Relaxed structures: TlBr

In TlBr, every Tl atom was replaced by Rb, In or Cs. Each began in the structure of TlBr, and the atoms and the lattice relaxed within its symmetry.

RbBr (Pm-3m), relaxed in PBE (ABINIT):
{"group": "Pm-3m", "cell": {"a": 4.207}, "sites": [["Br", "1b", 0.5, 0.5, 0.5], ["Rb", "1a", 0, 0, 0]]}

InBr (Pm-3m), unstable to distortion according to a learned potential, relaxed in PBE (ABINIT):
{"group": "Pm-3m", "cell": {"a": 4.006}, "sites": [["Br", "1b", 0.5, 0.5, 0.5], ["In", "1a", 0, 0, 0]]}

CsBr (Pm-3m), held on the lattice of TlBr, relaxed in PBE (ABINIT):
{"group": "Pm-3m", "cell": {"a": 4.052}, "sites": [["Br", "1b", 0.5, 0.5, 0.5], ["Cs", "1a", 0, 0, 0]]}
